Crystal record: PtPdGe (I-4m2)

This crystal was modelled from PtNiGe (I-4m2; itself made from Pt2Si by substitution) by replacing Ni by Pd.

How was it computed?
We optimised the atoms and lattice with plane-wave PBEsol in GPAW, keeping the symmetry. For comparison we relaxed it with the machine-learned potential PET-OMat-S.

Computing times, on virtual CPUs of a shared server
Method | k-points | One run
PBEsol (GPAW) | 13×13×13 | 2.8 min on 2 CPUs
r2SCAN+rVV10 (VASP) | 13×13×13 | not given
PET-OMat-S | n/a | under 1 s on 1 CPU
One run is the wall time to compute the 3-atom cell from scratch, at fixed geometry with those k-points, plus any analysis of its bands, orbitals and charges, which differs between methods.

The plasma energy is the unscreened one, from the bands' slopes on the Fermi surface, which was sampled on a fine grid of its own, and not on the k-mesh. It is not the plasmon's energy, which is shifted by transitions between bands. Among metals that have been measured, Drude fits to optical data mostly come within 10% of such values for simple and noble metals. They are up to about 40% lower for transition metals and their compounds, and lower still for strongly correlated ones. The mean over directions is a root mean square, and can be far from the value in any one direction: here the values in the basal plane and along c differ by a factor of up to 1.6. Spin-orbit coupling can matter with Pt: in tests on metals with 5d elements, it lowered the plasma energy by 5% typically and 17% at most. The product ρλ of resistivity and mean free path follows from the Fermi surface alone, which was sampled on a fine grid of its own, and not on the k-mesh. It assumes one mean free path λ for all electrons, and gives neither ρ nor λ by itself. The smaller it is, the less resistivity a thin film's or wire's surfaces add. As a guide to real films it is rough: among metals that have been measured, fits to resistivity against thickness match it for some, and are larger for most, at times tenfold. The mean over directions is a harmonic one, and can be far from the value in any one direction: here the values in the basal plane and along c differ by a factor of up to 2.7. Spin-orbit coupling can matter with Pt: in tests on W and Pt, it raised ρλ by 10 to 25%.

What does the calculation predict?
Method | Formation energy (eV/atom) | Volume per atom (Å³) | Drude plasma energy (mean over directions), in eV | Resistivity times mean free path, ρλ (mean over directions), in 10⁻¹⁶ Ω m²
PBEsol | −0.451 | 16.30 | 6.79 | 11.3
PET-OMat-S | −0.435 | 17.00 | n/a | n/a

It has no band gap in PBEsol, and the states at the Fermi level are mainly Pd d and Pt d.

What is known of its stability?
At 0 K, PET-OMat-S finds no imaginary vibration in a supercell of 24 atoms.

Where are the atoms?
data_PtPdGe
_symmetry_space_group_name_H-M 'I-4m2'
_symmetry_Int_Tables_number 119
_cell_length_a 3.976
_cell_length_b 3.976
_cell_length_c 6.185
_cell_angle_alpha 90
_cell_angle_beta 90
_cell_angle_gamma 90
loop_
_atom_site_label
_atom_site_fract_x
_atom_site_fract_y
_atom_site_fract_z
Pd1 0.5 0 0.25
Ge1 0 0 0
Pt1 0 0.5 0.25